Relaxed structures: Rb2Sn2SbBi

In Rb2Sn2SbBi, a fraction x of the Sn atoms was replaced by Ge. Every composition used one cell of 12 atoms with 4 of these sites, and the atoms and the lattice relaxed.

Rb2Sn2SbBi (Cm), relaxed in PBEsol:
{"group": "Cm", "cell": {"a": 7.713, "b": 4.476, "c": 13.496, "beta": 90.01}, "sites": [["Bi", "2a", 0.0008, 0, 0.3105], ["Rb", "2a", 0.0003, 0, 0.9996], ["Rb", "2a", 0.1663, 0.5, 0.5055], ["Sb", "2a", 0.1659, 0.5, 0.8095], ["Sn", "2a", 0.332, 0, 0.7068], ["Sn", "2a", 0.3348, 0, 0.2012]]}

Rb2Sn2SbBi (Cm), relaxed in r2SCAN:
{"group": "Cm", "cell": {"a": 7.797, "b": 4.517, "c": 13.678, "beta": 90.01}, "sites": [["Bi", "2a", 0.0006, 0, 0.3097], ["Rb", "2a", 0.0002, 0, 0.0001], ["Rb", "2a", 0.1664, 0.5, 0.5053], ["Sb", "2a", 0.1661, 0.5, 0.8082], ["Sn", "2a", 0.3324, 0, 0.7074], ["Sn", "2a", 0.3343, 0, 0.2024]]}

Rb2Sn2SbBi (Cm), relaxed in HISS:
{"group": "Cm", "cell": {"a": 7.724, "b": 4.451, "c": 13.837, "beta": 90.0}, "sites": [["Bi", "2a", 0.0003, 0, 0.3086], ["Rb", "2a", 0, 0, 0.0003], ["Rb", "2a", 0.3333, 0, 0.5054], ["Sb", "2a", 0.333, 0, 0.8071], ["Sn", "2a", 0.1662, 0.5, 0.7083], ["Sn", "2a", 0.1672, 0.5, 0.2033]]}

Rb2Sn2SbBi (Cm), relaxed in HSE06:
{"group": "Cm", "cell": {"a": 7.767, "b": 4.478, "c": 13.832, "beta": 90.0}, "sites": [["Bi", "2a", 0.0003, 0, 0.691], ["Rb", "2a", 0, 0, 0.9999], ["Rb", "2a", 0.3333, 0, 0.4945], ["Sb", "2a", 0.3331, 0, 0.1923], ["Sn", "2a", 0.1663, 0.5, 0.292], ["Sn", "2a", 0.167, 0.5, 0.7972]]}

Rb4Sn3GeSb2Bi2 (Cm), relaxed in r2SCAN:
{"group": "Cm", "cell": {"a": 28.336, "b": 4.456, "c": 7.688, "beta": 105.71}, "sites": [["Bi", "2a", 0.1555, 0.5, 0.657], ["Bi", "2a", 0.1562, 0, 0.153], ["Ge", "2a", 0.3535, 0, 0.0184], ["Rb", "2a", 0.0014, 0, 0.0026], ["Rb", "2a", 0.2537, 0, 0.5922], ["Rb", "2a", 0.2571, 0.5, 0.0847], ["Rb", "2a", 0.4969, 0, 0.4959], ["Sb", "2a", 0.4002, 0.5, 0.2211], ["Sb", "2a", 0.4027, 0, 0.751], ["Sn", "2a", 0.1005, 0, 0.7653], ["Sn", "2a", 0.1021, 0.5, 0.2681], ["Sn", "2a", 0.3532, 0.5, 0.5238]]}

Rb4Sn3GeSb2Bi2 (Cm), relaxed in HISS:
{"group": "Cm", "cell": {"a": 28.596, "b": 4.389, "c": 7.621, "beta": 105.43}, "sites": [["Bi", "2a", 0.3445, 0.5, 0.8466], ["Bi", "2a", 0.3448, 0, 0.3423], ["Ge", "2a", 0.1463, 0.5, 0.983], ["Rb", "2a", 0.0028, 0.5, 0.5035], ["Rb", "2a", 0.243, 0, 0.9151], ["Rb", "2a", 0.2463, 0.5, 0.4092], ["Rb", "2a", 0.4984, 0.5, 0.9968], ["Sb", "2a", 0.0978, 0.5, 0.2508], ["Sb", "2a", 0.1003, 0, 0.7803], ["Sn", "2a", 0.1464, 0, 0.4774], ["Sn", "2a", 0.3975, 0, 0.7293], ["Sn", "2a", 0.3989, 0.5, 0.2327]]}

Rb4Sn3GeSb2Bi2 (Cm), relaxed in HSE06:
{"group": "Cm", "cell": {"a": 28.608, "b": 4.417, "c": 7.664, "beta": 105.51}, "sites": [["Bi", "2a", 0.3443, 0.5, 0.8466], ["Bi", "2a", 0.3447, 0, 0.3421], ["Ge", "2a", 0.1464, 0.5, 0.983], ["Rb", "2a", 0.0031, 0.5, 0.5038], ["Rb", "2a", 0.2429, 0, 0.9148], ["Rb", "2a", 0.2462, 0.5, 0.4092], ["Rb", "2a", 0.4984, 0.5, 0.9968], ["Sb", "2a", 0.0975, 0.5, 0.2501], ["Sb", "2a", 0.1, 0, 0.7803], ["Sn", "2a", 0.1464, 0, 0.4774], ["Sn", "2a", 0.3977, 0, 0.7296], ["Sn", "2a", 0.3992, 0.5, 0.2333]]}

Rb2SnGeSbBi (Cm), relaxed in r2SCAN:
{"group": "Cm", "cell": {"a": 28.199, "b": 4.393, "c": 7.585, "beta": 105.44}, "sites": [["Bi", "2a", 0.1509, 0.5, 0.6665], ["Bi", "2a", 0.1549, 0, 0.1372], ["Ge", "2a", 0.1, 0, 0.7685], ["Ge", "2a", 0.3544, 0, 0.0199], ["Rb", "2a", 0.0015, 0.5, 0.5059], ["Rb", "2a", 0.0028, 0, 0.9982], ["Rb", "2a", 0.2503, 0, 0.5878], ["Rb", "2a", 0.2589, 0.5, 0.0837], ["Sb", "2a", 0.4016, 0.5, 0.2247], ["Sb", "2a", 0.4033, 0, 0.7503], ["Sn", "2a", 0.1018, 0.5, 0.2658], ["Sn", "2a", 0.3527, 0.5, 0.5246]]}

Rb2SnGeSbBi (Cm), relaxed in HISS:
{"group": "Cm", "cell": {"a": 28.431, "b": 4.328, "c": 7.524, "beta": 105.17}, "sites": [["Bi", "2a", 0.1507, 0.5, 0.667], ["Bi", "2a", 0.1542, 0, 0.138], ["Ge", "2a", 0.1006, 0, 0.7706], ["Ge", "2a", 0.3547, 0, 0.0182], ["Rb", "2a", 0.0017, 0.5, 0.5059], ["Rb", "2a", 0.0029, 0, 0.9991], ["Rb", "2a", 0.2503, 0, 0.5865], ["Rb", "2a", 0.2589, 0.5, 0.084], ["Sb", "2a", 0.4009, 0.5, 0.223], ["Sb", "2a", 0.403, 0, 0.7488], ["Sn", "2a", 0.1021, 0.5, 0.2684], ["Sn", "2a", 0.3532, 0.5, 0.5237]]}

Rb2SnGeSbBi (Cm), relaxed in HSE06:
{"group": "Cm", "cell": {"a": 28.457, "b": 4.355, "c": 7.566, "beta": 105.24}, "sites": [["Bi", "2a", 0.3456, 0.5, 0.8625], ["Bi", "2a", 0.3492, 0, 0.3324], ["Ge", "2a", 0.1455, 0.5, 0.9819], ["Ge", "2a", 0.3999, 0.5, 0.2301], ["Rb", "2a", 0.241, 0, 0.9156], ["Rb", "2a", 0.2497, 0.5, 0.4137], ["Rb", "2a", 0.4971, 0.5, 0.0005], ["Rb", "2a", 0.4985, 0, 0.4947], ["Sb", "2a", 0.0967, 0.5, 0.2506], ["Sb", "2a", 0.0988, 0, 0.7769], ["Sn", "2a", 0.1469, 0, 0.4762], ["Sn", "2a", 0.398, 0, 0.7317]]}

Rb4SnGe3Sb2Bi2 (Cm), relaxed in r2SCAN:
{"group": "Cm", "cell": {"a": 28.118, "b": 4.327, "c": 7.467, "beta": 105.39}, "sites": [["Bi", "2a", 0.3445, 0.5, 0.8297], ["Bi", "2a", 0.3478, 0, 0.3603], ["Ge", "2a", 0.1462, 0.5, 0.314], ["Ge", "2a", 0.1475, 0, 0.8154], ["Ge", "2a", 0.399, 0.5, 0.5675], ["Rb", "2a", 0.0004, 0, 0.9947], ["Rb", "2a", 0.2405, 0, 0.5727], ["Rb", "2a", 0.2447, 0.5, 0.0788], ["Rb", "2a", 0.4968, 0, 0.5033], ["Sb", "2a", 0.0995, 0, 0.4354], ["Sb", "2a", 0.1007, 0.5, 0.9332], ["Sn", "2a", 0.3992, 0, 0.0617]]}

Rb4SnGe3Sb2Bi2 (Cm), relaxed in HISS:
{"group": "Cm", "cell": {"a": 28.321, "b": 4.264, "c": 7.408, "beta": 105.13}, "sites": [["Bi", "2a", 0.345, 0.5, 0.8316], ["Bi", "2a", 0.3481, 0, 0.3616], ["Ge", "2a", 0.146, 0.5, 0.3118], ["Ge", "2a", 0.1472, 0, 0.8135], ["Ge", "2a", 0.3985, 0.5, 0.5686], ["Rb", "2a", 0.0002, 0, 0.9956], ["Rb", "2a", 0.2405, 0, 0.5726], ["Rb", "2a", 0.2447, 0.5, 0.0784], ["Rb", "2a", 0.4966, 0, 0.5028], ["Sb", "2a", 0.1003, 0, 0.4348], ["Sb", "2a", 0.101, 0.5, 0.9324], ["Sn", "2a", 0.3987, 0, 0.0632]]}

Rb4SnGe3Sb2Bi2 (Cm), relaxed in HSE06:
{"group": "Cm", "cell": {"a": 28.353, "b": 4.292, "c": 7.451, "beta": 105.21}, "sites": [["Bi", "2a", 0.3448, 0.5, 0.8309], ["Bi", "2a", 0.348, 0, 0.3618], ["Ge", "2a", 0.1461, 0.5, 0.3119], ["Ge", "2a", 0.1473, 0, 0.8139], ["Ge", "2a", 0.3989, 0.5, 0.5689], ["Rb", "2a", 0.0003, 0, 0.9959], ["Rb", "2a", 0.2404, 0, 0.5725], ["Rb", "2a", 0.2448, 0.5, 0.0784], ["Rb", "2a", 0.4968, 0, 0.5027], ["Sb", "2a", 0.0999, 0, 0.4347], ["Sb", "2a", 0.1007, 0.5, 0.9322], ["Sn", "2a", 0.3989, 0, 0.0632]]}

Rb2Ge2SbBi (Cm), relaxed in PBEsol:
{"group": "Cm", "cell": {"a": 7.284, "b": 4.231, "c": 13.336, "beta": 90.01}, "sites": [["Bi", "2a", 0.0011, 0, 0.3028], ["Ge", "2a", 0.3316, 0, 0.7061], ["Ge", "2a", 0.3352, 0, 0.1996], ["Rb", "2a", 0.0004, 0, 0.008], ["Rb", "2a", 0.1662, 0.5, 0.514], ["Sb", "2a", 0.1655, 0.5, 0.8026]]}

Rb2Ge2SbBi (Cm), relaxed in r2SCAN:
{"group": "Cm", "cell": {"a": 7.35, "b": 4.262, "c": 13.508, "beta": 90.01}, "sites": [["Bi", "2a", 0.0008, 0, 0.302], ["Ge", "2a", 0.3321, 0, 0.7065], ["Ge", "2a", 0.3346, 0, 0.2007], ["Rb", "2a", 0.0002, 0, 0.0085], ["Rb", "2a", 0.1664, 0.5, 0.5139], ["Sb", "2a", 0.1659, 0.5, 0.8014]]}

Rb2Ge2SbBi (Cm), relaxed in HISS:
{"group": "Cm", "cell": {"a": 7.294, "b": 4.203, "c": 13.607, "beta": 90.0}, "sites": [["Bi", "2a", 0.0004, 0, 0.6988], ["Ge", "2a", 0.1662, 0.5, 0.2928], ["Ge", "2a", 0.1672, 0.5, 0.7985], ["Rb", "2a", 0, 0, 0.9912], ["Rb", "2a", 0.3334, 0, 0.4859], ["Sb", "2a", 0.3329, 0, 0.1996]]}

Rb2Ge2SbBi (Cm), relaxed in HSE06:
{"group": "Cm", "cell": {"a": 7.337, "b": 4.231, "c": 13.624, "beta": 90.0}, "sites": [["Bi", "2a", 0.0003, 0, 0.6985], ["Ge", "2a", 0.1663, 0.5, 0.2931], ["Ge", "2a", 0.167, 0.5, 0.799], ["Rb", "2a", 0, 0, 0.9914], ["Rb", "2a", 0.3334, 0, 0.4859], ["Sb", "2a", 0.333, 0, 0.199]]}
